Relaxed structures: Ca4SnAs

In Ca4SnAs, every Sn atom was replaced by Al, Ge or Cd. Each began in the structure of Ca4SnAs, and the atoms and the lattice relaxed within its symmetry.

Ca4SnAs (P4/mmm), relaxed in PBEsol (our DFT code):
{"group": "P4/mmm", "cell": {"a": 5.09, "c": 7.186}, "sites": [["As", "1d", 0.5, 0.5, 0.5], ["Ca", "4i", 0, 0.5, 0.2585], ["Sn", "1a", 0, 0, 0]]}

Ca4SnAs (P4/mmm), relaxed in optB88-vdW (VASP):
{"group": "P4/mmm", "cell": {"a": 5.114, "c": 7.224}, "sites": [["As", "1d", 0.5, 0.5, 0.5], ["Ca", "4i", 0, 0.5, 0.2588], ["Sn", "1a", 0, 0, 0]]}

Ca4SnAs (P4/mmm), relaxed in BEEF-vdW (VASP):
{"group": "P4/mmm", "cell": {"a": 5.185, "c": 7.326}, "sites": [["As", "1d", 0.5, 0.5, 0.5], ["Ca", "4i", 0, 0.5, 0.2587], ["Sn", "1a", 0, 0, 0]]}

Ca4SnAs (P4/mmm), relaxed in r2SCAN+D3(BJ) (our DFT code):
{"group": "P4/mmm", "cell": {"a": 5.1, "c": 7.205}, "sites": [["As", "1d", 0.5, 0.5, 0.5], ["Ca", "4i", 0, 0.5, 0.2597], ["Sn", "1a", 0, 0, 0]]}

Ca4SnAs (P4/mmm), relaxed in LDA (SIESTA):
{"group": "P4/mmm", "cell": {"a": 4.984, "c": 7.053}, "sites": [["As", "1d", 0.5, 0.5, 0.5], ["Ca", "4i", 0, 0.5, 0.261], ["Sn", "1a", 0, 0, 0]]}

Ca4AlAs (P4/mmm), relaxed in PBEsol (our DFT code):
{"group": "P4/mmm", "cell": {"a": 5.108, "c": 7.168}, "sites": [["Al", "1a", 0, 0, 0], ["As", "1d", 0.5, 0.5, 0.5], ["Ca", "4i", 0, 0.5, 0.2511]]}

Ca4AlAs (P4/mmm), relaxed in optB88-vdW (VASP):
{"group": "P4/mmm", "cell": {"a": 5.133, "c": 7.183}, "sites": [["Al", "1a", 0, 0, 0], ["As", "1d", 0.5, 0.5, 0.5], ["Ca", "4i", 0, 0.5, 0.2492]]}

Ca4AlAs (P4/mmm), relaxed in BEEF-vdW (VASP):
{"group": "P4/mmm", "cell": {"a": 5.196, "c": 7.278}, "sites": [["Al", "1a", 0, 0, 0], ["As", "1d", 0.5, 0.5, 0.5], ["Ca", "4i", 0, 0.5, 0.2477]]}

Ca4AlAs (P4/mmm), relaxed in r2SCAN+D3(BJ) (our DFT code):
{"group": "P4/mmm", "cell": {"a": 5.134, "c": 7.175}, "sites": [["Al", "1a", 0, 0, 0], ["As", "1d", 0.5, 0.5, 0.5], ["Ca", "4i", 0, 0.5, 0.2495]]}

Ca4AlAs (P4/mmm), relaxed in LDA (SIESTA):
{"group": "P4/mmm", "cell": {"a": 5.043, "c": 7.025}, "sites": [["Al", "1a", 0, 0, 0], ["As", "1d", 0.5, 0.5, 0.5], ["Ca", "4i", 0, 0.5, 0.2496]]}

Ca4GeAs (P4/mmm), relaxed in PBEsol (our DFT code):
{"group": "P4/mmm", "cell": {"a": 4.963, "c": 6.991}, "sites": [["As", "1d", 0.5, 0.5, 0.5], ["Ca", "4i", 0, 0.5, 0.2476], ["Ge", "1a", 0, 0, 0]]}

Ca4GeAs (P4/mmm), relaxed in optB88-vdW (VASP):
{"group": "P4/mmm", "cell": {"a": 4.989, "c": 7.03}, "sites": [["As", "1d", 0.5, 0.5, 0.5], ["Ca", "4i", 0, 0.5, 0.2476], ["Ge", "1a", 0, 0, 0]]}

Ca4GeAs (P4/mmm), relaxed in BEEF-vdW (VASP):
{"group": "P4/mmm", "cell": {"a": 5.05, "c": 7.117}, "sites": [["As", "1d", 0.5, 0.5, 0.5], ["Ca", "4i", 0, 0.5, 0.2469], ["Ge", "1a", 0, 0, 0]]}

Ca4GeAs (P4/mmm), relaxed in r2SCAN+D3(BJ) (our DFT code):
{"group": "P4/mmm", "cell": {"a": 4.969, "c": 7.0}, "sites": [["As", "1d", 0.5, 0.5, 0.5], ["Ca", "4i", 0, 0.5, 0.2478], ["Ge", "1a", 0, 0, 0]]}

Ca4GeAs (P4/mmm), relaxed in LDA (SIESTA):
{"group": "P4/mmm", "cell": {"a": 4.872, "c": 6.86}, "sites": [["As", "1d", 0.5, 0.5, 0.5], ["Ca", "4i", 0, 0.5, 0.2477], ["Ge", "1a", 0, 0, 0]]}

Ca4CdAs (P4/mmm), relaxed in PBEsol (our DFT code):
{"group": "P4/mmm", "cell": {"a": 5.064, "c": 7.35}, "sites": [["As", "1d", 0.5, 0.5, 0.5], ["Ca", "4i", 0, 0.5, 0.259], ["Cd", "1a", 0, 0, 0]]}

Ca4CdAs (P4/mmm), relaxed in optB88-vdW (VASP):
{"group": "P4/mmm", "cell": {"a": 5.09, "c": 7.373}, "sites": [["As", "1d", 0.5, 0.5, 0.5], ["Ca", "4i", 0, 0.5, 0.2576], ["Cd", "1a", 0, 0, 0]]}

Ca4CdAs (P4/mmm), relaxed in BEEF-vdW (VASP):
{"group": "P4/mmm", "cell": {"a": 5.176, "c": 7.522}, "sites": [["As", "1d", 0.5, 0.5, 0.5], ["Ca", "4i", 0, 0.5, 0.2594], ["Cd", "1a", 0, 0, 0]]}

Ca4CdAs (P4/mmm), relaxed in r2SCAN+D3(BJ) (our DFT code):
{"group": "P4/mmm", "cell": {"a": 5.081, "c": 7.361}, "sites": [["As", "1d", 0.5, 0.5, 0.5], ["Ca", "4i", 0, 0.5, 0.2586], ["Cd", "1a", 0, 0, 0]]}

Ca4CdAs (P4/mmm), relaxed in LDA (SIESTA):
{"group": "P4/mmm", "cell": {"a": 4.98, "c": 7.175}, "sites": [["As", "1d", 0.5, 0.5, 0.5], ["Ca", "4i", 0, 0.5, 0.2555], ["Cd", "1a", 0, 0, 0]]}

Ca4GeAs (P4/mmm), held on the lattice of Ca4SnAs, relaxed in r2SCAN (our DFT code):
{"group": "P4/mmm", "cell": {"a": 5.134, "c": 7.252}, "sites": [["As", "1d", 0.5, 0.5, 0.5], ["Ca", "4i", 0, 0.5, 0.2471], ["Ge", "1a", 0, 0, 0]]}

Ca4GeAs (P4/mmm), held on the lattice of Ca4SnAs, relaxed in PBEsol (our DFT code):
{"group": "P4/mmm", "cell": {"a": 5.09, "c": 7.186}, "sites": [["As", "1d", 0.5, 0.5, 0.5], ["Ca", "4i", 0, 0.5, 0.2472], ["Ge", "1a", 0, 0, 0]]}

Ca4GeAs (P4/mmm), held on the lattice of Ca4SnAs, relaxed in optB88-vdW (VASP):
{"group": "P4/mmm", "cell": {"a": 5.114, "c": 7.224}, "sites": [["As", "1d", 0.5, 0.5, 0.5], ["Ca", "4i", 0, 0.5, 0.2472], ["Ge", "1a", 0, 0, 0]]}

Ca4GeAs (P4/mmm), held on the lattice of Ca4SnAs, relaxed in BEEF-vdW (VASP):
{"group": "P4/mmm", "cell": {"a": 5.185, "c": 7.326}, "sites": [["As", "1d", 0.5, 0.5, 0.5], ["Ca", "4i", 0, 0.5, 0.2466], ["Ge", "1a", 0, 0, 0]]}

Ca4GeAs (P4/mmm), held on the lattice of Ca4SnAs, relaxed in r2SCAN+D3(BJ) (our DFT code):
{"group": "P4/mmm", "cell": {"a": 5.1, "c": 7.205}, "sites": [["As", "1d", 0.5, 0.5, 0.5], ["Ca", "4i", 0, 0.5, 0.2472], ["Ge", "1a", 0, 0, 0]]}

Ca4GeAs (P4/mmm), held on the lattice of Ca4SnAs, relaxed in LDA (SIESTA):
{"group": "P4/mmm", "cell": {"a": 4.984, "c": 7.054}, "sites": [["As", "1d", 0.5, 0.5, 0.5], ["Ca", "4i", 0, 0.5, 0.2473], ["Ge", "1a", 0, 0, 0]]}
